Relaxed structures: Si4CGe3

One point defect at a time was put into Si4CGe3: C vacancy; H interstitial. The perfect cell has 32 atoms. Its lattice was held, and the atoms relaxed.

Si4CGe3 (Amm2), relaxed in PBE (GPAW):
{"group": "Amm2", "cell": {"a": 3.755, "b": 7.532, "c": 10.644}, "sites": [["C", "2a", 0, 0, 0.6282], ["Ge", "2a", 0, 0, 0.1289], ["Ge", "4e", 0.5, 0.2489, 0.3736], ["Si", "2b", 0.5, 0, 0.5246], ["Si", "2b", 0.5, 0, 0.9993], ["Si", "4d", 0, 0.2179, 0.7359]]}

A neutral C vacancy in Si4CGe3 (Amm2), 32-atom cell, relaxed in PBE (GPAW):
{"group": "Imm2", "cell": {"a": 7.532, "b": 15.02, "c": 10.644}, "sites": [["C", "2b", 0, 0.5, 0.367], ["C", "4d", 0, 0.2605, 0.3726], ["Ge", "2a", 0, 0, 0.8738], ["Ge", "2b", 0, 0.5, 0.8619], ["Ge", "4d", 0, 0.2491, 0.8734], ["Ge", "8e", 0.2427, 0.1273, 0.6217], ["Ge", "8e", 0.2446, 0.3792, 0.6309], ["Si", "4c", 0.1938, 0, 0.2785], ["Si", "4c", 0.2218, 0.5, 0.2597], ["Si", "4d", 0, 0.1246, 0.0068], ["Si", "4d", 0, 0.1433, 0.4659], ["Si", "4d", 0, 0.3769, 0.9998], ["Si", "4d", 0, 0.3795, 0.472], ["Si", "8e", 0.2166, 0.2513, 0.2643]]}

A neutral H interstitial in Si4CGe3 (Amm2), 32-atom cell, relaxed in PBE (GPAW):
33
Lattice="0 -7.532 0 7.5102 -3.766 5.3222 -7.5102 3.766 5.3222" pbc="T T T"
Ge 0.029 -7.532 1.392
C -0.134 -3.766 1.467
Si -0.029 -5.434 2.598
Si -0.029 -2.098 2.598
Ge 1.918 -5.662 4.02
Ge -1.917 -5.645 4.043
Ge -1.917 -1.887 4.043
Ge 1.918 -1.87 4.02
Ge -5.479 -1.783 4.091
Ge -5.479 1.783 4.091
Si -3.228 0 4.883
Si -5.594 -3.766 5.32
Si 5.651 -3.766 5.344
Si -1.84 -3.766 5.418
Si 1.948 -3.766 5.356
Si 5.669 -7.532 5.539
Si 2.14 -7.532 5.605
Si -5.888 0 5.743
H -0.259 0 6.089
C 3.884 -7.532 6.553
C -4.063 0 6.701
C 0.563 -7.532 6.838
Ge -3.753 -3.766 6.75
Ge 0.081 -3.766 6.756
Ge 3.8 -3.766 6.789
Si 3.836 -9.088 7.793
Si 3.836 -5.976 7.793
Si -3.769 -1.608 7.835
Si -3.769 1.608 7.835
Si 0.224 -5.888 7.92
Si 0.224 -1.644 7.92
Ge -1.798 -5.694 9.247
Ge -1.798 -1.838 9.247
